Na2Sb2S3Se (Imm2)

Na2Sb2S3Se was derived from Na2Bi2S3Se (Imm2; itself made from NaBiS2 by substitution) by replacing Bi by Sb.

The geometry is from PBE (VASP, 450 eV cutoff) under symmetry constraints. Values from the machine-learned potential PET-OMAD-S follow a separate relaxation.

Computing times, on virtual CPUs of a shared server
Method | k-points | One run
PBE (VASP) | 6×6×6 | 3.7 min on 1 CPU
PET-OMAD-S | n/a | under 1 s on 1 CPU
One run is the wall time to compute the 8-atom cell from scratch, at fixed geometry with those k-points, plus any analysis of its bands, orbitals and charges, which differs between methods.

A machine-learned potential finds that this structure, once disturbed, distorts and gains at least 49 meV per atom. The formation energy's elemental references include the S8 molecule.

data_Na2Sb2S3Se
_symmetry_space_group_name_H-M 'Imm2'
_symmetry_Int_Tables_number 44
_cell_length_a 5.617
_cell_length_b 5.673
_cell_length_c 11.712
_cell_angle_alpha 90
_cell_angle_beta 90
_cell_angle_gamma 90
loop_
_atom_site_label
_atom_site_fract_x
_atom_site_fract_y
_atom_site_fract_z
Na1 0 0 0.9962
Na2 0 0.5 0.2436
S1 0.5 0 0.4878
S2 0 0 0.7372
S3 0 0 0.267
Se1 0.5 0 0.011
Sb1 0.5 0 0.2565
Sb2 0 0 0.5006

Property | PBE | PET-OMAD-S
Formation energy (eV/atom) | −0.623 | −0.648
Volume per atom (Å³) | 23.33 | 22.37

It has no band gap in PBE.

At 0 K, PET-OMAD-S finds it unstable, with imaginary vibration at the zone centre (down to 164i cm⁻¹).